MgScSi2 (P4/mmm)

This crystal was built from MgScGe2 (P4/mmm) by replacing Ge by Si.

Our DFT code relaxed the cell in r2SCAN, with our DFT code's soft PAW datasets, plane waves to 500 eV, Gaussian smearing of 0.1 eV. A copy was also relaxed with the hybrid HSE06 (our DFT code).

Computing times, on virtual CPUs of a shared AMD EPYC server
Method | k-points | One run
r2SCAN (our DFT code) | 9×9×10 | 22 s on 1 CPU
MS-B86bl (VASP) | 9×9×10 | not given
r2SCAN+D3(BJ)-ATM (our DFT code) | 9×9×10 | 45 s on 1 CPU
HSE06 (our DFT code) | 7×7×8 | 31 s on 2 CPUs
HISS (our DFT code) | 7×7×8 | 35 s on 2 CPUs
One run is the wall time to compute the 4-atom cell from scratch, at fixed geometry with those k-points, plus any analysis of its bands, orbitals and charges, which differs between methods.

A machine-learned potential finds that this structure, once disturbed, distorts and gains at least 29 meV per atom. The plasma energy is the unscreened one, from the bands' slopes on the Fermi surface, which was sampled on a fine grid of its own, and not on the k-mesh. It is not the plasmon's energy, which is shifted by transitions between bands. Among metals that have been measured, Drude fits to optical data mostly come within 10% of such values for simple and noble metals. They are up to about 40% lower for transition metals and their compounds, and lower still for strongly correlated ones. The mean over directions is a root mean square. The product ρλ of resistivity and mean free path follows from the Fermi surface alone, which was sampled on a fine grid of its own, and not on the k-mesh. It assumes one mean free path λ for all electrons, and gives neither ρ nor λ by itself. The smaller it is, the less resistivity a thin film's or wire's surfaces add. As a guide to real films it is rough: among metals that have been measured, fits to resistivity against thickness match it for some, and are larger for most, at times tenfold. The mean over directions is a harmonic one. HSE06 tends to make a metal's bands too wide and its moments too large, so a GGA is often nearer to measurement.

The crystal is tetragonal (P4/mmm). Its primitive cell in JSON:
{"lattice_angstrom": [[4.1732, 0.0, 0.0], [0.0, 4.1732, 0.0], [0.0, 0.0, 3.9102]], "species": ["Mg", "Sc", "Si", "Si"], "fractional": [[0.5, 0.5, 0.0], [0.0, 0.0, 0.0], [0.0, 0.5, 0.5], [0.5, 0.0, 0.5]]}

Property | r2SCAN | HSE06
Formation energy (eV/atom) | −0.302 | −0.301
Volume per atom (Å³) | 17.02 | 16.95
Drude plasma energy (mean over directions), in eV | 6.87 | n/a
Resistivity times mean free path, ρλ (mean over directions), in 10⁻¹⁶ Ω m² | 9.19 | n/a

It has no band gap in r2SCAN, and the states at the Fermi level are mainly Sc d and Si p. It has none in HSE06 or HISS either.

At 0 K, r2SCAN finds no imaginary vibration at the zone centre, though the machine-learned potential MACE-MPA-0 finds it unstable, with imaginary vibration in a supercell of 32 atoms (down to 154i cm⁻¹).